Relaxed structures: CoPd

Films of CoPd with (11-20) faces were cut to different thicknesses. Each has the bulk's composition, and bare surfaces. The in-plane lattice was held at the bulk's, and all atoms relaxed.

The (11-20) surface of CoPd (P-6m2), 7.9 Å film, spin-polarized, relaxed in PBEsol (GPAW):
12
Lattice="4.1968 0 0 0 4.6015 0 0 0 19.6224" pbc="T T F"
Pd 0 2.26 6.381
Co 2.098 0.941 6.924
Pd 0 4.54 7.754
Co 2.098 3.094 7.866
Pd 0 2.249 9.099
Co 2.098 0.722 9.235
Co 2.098 3.023 10.387
Pd 0 4.549 10.523
Co 2.098 0.793 11.756
Pd 0 2.239 11.869
Co 2.098 3.241 12.698
Pd 0 4.561 13.242
